Relaxed structures: CdSnSeTe

In CdSnSeTe, every Sn atom was replaced by Ge or Pb. Each began in the structure of CdSnSeTe, and the atoms and the lattice relaxed within its symmetry.

CdGeSeTe (R3m), held on the lattice of CdSnSeTe, relaxed in PBE (VASP):
{"group": "R3m", "cell": {"a": 4.33, "c": 20.864}, "sites": [["Cd", "3a", 0, 0, 0.9802], ["Ge", "3a", 0, 0, 0.4985], ["Se", "3a", 0, 0, 0.2611], ["Te", "3a", 0, 0, 0.7602]]}
